Ba2FeNbO6 (Fm-3m)

The starting structure is Materials Project mp-1021504.

VASP relaxed the atoms and the lattice in PBE+U, with PBE PAW potentials (O, Fe_pv, Nb_pv, Ba_sv_GW), a 520 eV cutoff, Gaussian smearing of 0.05 eV, U = 5.3 eV on Fe d and 5×5×5 k-points along the computed cell's own vectors. r2SCAN was run once at that geometry, with no U, from the same starting spins. The spins are collinear and spin–orbit coupling is left out, so no moment has an orbital part. An atom's moment is the part within a sphere round it, so the atoms' moments needn't add up to the cell's. In a test, such moments on V to Ni lay typically 0.2 to 0.4 μB from measured ordered moments. In a test, a search of spin orders like the one below ended with antiparallel spins for three in four known antiferromagnets, and with parallel ones for seven in eight ferromagnets.

Computing times, on virtual CPUs of a shared server
Method | k-points | Work | Runs | Total CPU time
PBE+U (VASP) | 5×5×5 | 1 cell of 20 atoms, relaxed | 7 | 2.4 h
r2SCAN (VASP) | 5×5×5 | 1 cell of 20 atoms, fixed geometry | 1 | 46 min
A total includes any relaxation, mostly from another method's geometry, and further runs for band edges, spin states, other properties or references, whose cells and meshes can differ.

The PBE+U formation energy is against the pure elements, each relaxed by the same method but with no U on Fe. It includes the fitted corrections of Wang et al. (2021) that the Materials Project uses: −0.687 eV for each O and −2.256 eV for each Fe. In a test on known compounds, such values lay typically 0.05 eV per atom from measured enthalpies, and over 0.18 in one case of ten. It doesn't show whether the crystal is stable against other compounds.

Net spin moment of the 20-atom cell: PBE+U gives 0.00 μB, r2SCAN gives 0.00 μB
Formation energy: PBE+U gives −2.932 eV/atom
Volume: PBE+U gives 13.75 Å³ per atom

In PBE+U the state given has antiparallel spins that cancel, and a gap at the computed k-points. Its spins started with sizes of 5 μB on Fe. The cell was doubled to hold this order. The crystal was first relaxed from a start with parallel spins, and two other patterns of signs were then tried at that geometry. The lower lay 23 meV per atom of Fe below the first state, so it was relaxed in its turn and is the one given. The first had parallel spins, with a net moment of 10.00 μB for this cell. An order that wasn't tried may lie lower. The relaxation kept the symmetry of the atoms and their starting spins. Any distortions of under 0.02 Å were then averaged out.

The crystal is cubic (Fm-3m). Its 20-atom cell in extended XYZ format, in Å:
20
Lattice="-4.0967 4.0967 0 0 -4.0967 -4.0967 -8.1934 -4.0967 4.0967" pbc="T T T"
O -8.193 -6.126 0
O -10.223 -4.097 0
O -8.193 -4.097 2.029
O -8.193 -2.067 0
O -6.164 -4.097 0
O -8.193 0 2.067
O -4.097 -2.029 0
O -6.126 0 0
O -4.097 -4.097 -2.067
O -4.097 2.029 0
O -2.067 0 0
O -4.097 0 -2.029
Fe 0 0 0
Fe -4.097 -4.097 0
Nb -8.193 -4.097 0
Nb -4.097 0 0
Ba -6.145 -2.048 2.048
Ba -10.242 -2.048 2.048
Ba -2.048 -2.048 -2.048
Ba -6.145 -2.048 -2.048

Spin moments in μB, in the same order of atoms:
PBE+U: 0.07 0.07 0.07 −0.07 −0.07 −0.07 −0.07 −0.07 −0.07 0.07 0.07 0.07 4.30 −4.30 0.00 0.00 0.00 0.00 0.00 0.00
r2SCAN: 0.09 0.09 0.09 −0.09 −0.09 −0.09 −0.09 −0.09 −0.09 0.09 0.09 0.09 4.12 −4.12 0.00 0.00 0.00 0.00 0.00 0.00